Relaxed structures: La2Ni2O3N

In La2Ni2O3N, every Ni atom was replaced by Pd or Pt. Each began in the structure of La2Ni2O3N, and the atoms and the lattice relaxed within its symmetry.

La2Pd2O3N (Fmmm), unstable to distortion according to a learned potential, relaxed in PBEsol:
{"group": "Fmmm", "cell": {"a": 6.674, "b": 8.168, "c": 8.177}, "sites": [["La", "8d", 0.25, 0, 0.25], ["N", "4b", 0, 0, 0.5], ["O", "4a", 0, 0, 0], ["O", "8c", 0, 0.25, 0.25], ["Pd", "8h", 0, 0.2454, 0.5]]}

La2Pd2O3N (Fmmm), unstable to distortion according to a learned potential, relaxed in r2SCAN+rVV10:
{"group": "Fmmm", "cell": {"a": 6.701, "b": 8.205, "c": 8.248}, "sites": [["La", "8e", 0.25, 0.25, 0], ["N", "4a", 0, 0, 0], ["O", "4b", 0, 0, 0.5], ["O", "8c", 0, 0.25, 0.25], ["Pd", "8i", 0, 0, 0.2458]]}

La2Pt2O3N (Fmmm), unstable to distortion according to a learned potential, relaxed in PBEsol:
{"group": "Fmmm", "cell": {"a": 6.738, "b": 8.102, "c": 8.316}, "sites": [["La", "8d", 0.25, 0, 0.25], ["N", "4b", 0, 0, 0.5], ["O", "4a", 0, 0, 0], ["O", "8c", 0, 0.25, 0.25], ["Pt", "8h", 0, 0.2446, 0.5]]}

La2Pt2O3N (Fmmm), unstable to distortion according to a learned potential, relaxed in r2SCAN+rVV10:
{"group": "Fmmm", "cell": {"a": 6.783, "b": 8.19, "c": 8.305}, "sites": [["La", "8d", 0.25, 0, 0.25], ["N", "4b", 0, 0, 0.5], ["O", "4a", 0, 0, 0], ["O", "8c", 0, 0.25, 0.25], ["Pt", "8h", 0, 0.2451, 0.5]]}

La2Pt2O3N (Fmmm), unstable to distortion according to a learned potential, relaxed in HSE06:
{"group": "Fmmm", "cell": {"a": 6.83, "b": 8.152, "c": 8.303}, "sites": [["La", "8d", 0.25, 0, 0.25], ["N", "4b", 0, 0, 0.5], ["O", "4a", 0, 0, 0], ["O", "8c", 0, 0.25, 0.25], ["Pt", "8h", 0, 0.2454, 0.5]]}

La2Pd2O3N (Fmmm), held on the lattice of La2Ni2O3N, relaxed in r2SCAN:
{"group": "Fmmm", "cell": {"a": 6.86, "b": 7.797, "c": 7.841}, "sites": [["La", "8d", 0.25, 0, 0.25], ["N", "4b", 0, 0, 0.5], ["O", "4a", 0, 0, 0], ["O", "8c", 0, 0.25, 0.25], ["Pd", "8h", 0, 0.2469, 0.5]]}

La2Pd2O3N (Fmmm), held on the lattice of La2Ni2O3N, relaxed in PBEsol:
{"group": "Fmmm", "cell": {"a": 6.811, "b": 7.659, "c": 7.779}, "sites": [["La", "8d", 0.25, 0, 0.25], ["N", "4b", 0, 0, 0.5], ["O", "4a", 0, 0, 0], ["O", "8c", 0, 0.25, 0.25], ["Pd", "8h", 0, 0.2469, 0.5]]}

La2Pd2O3N (Fmmm), held on the lattice of La2Ni2O3N, relaxed in r2SCAN+rVV10:
{"group": "Fmmm", "cell": {"a": 6.831, "b": 7.773, "c": 7.82}, "sites": [["La", "8d", 0.25, 0, 0.25], ["N", "4b", 0, 0, 0.5], ["O", "4a", 0, 0, 0], ["O", "8c", 0, 0.25, 0.25], ["Pd", "8h", 0, 0.247, 0.5]]}
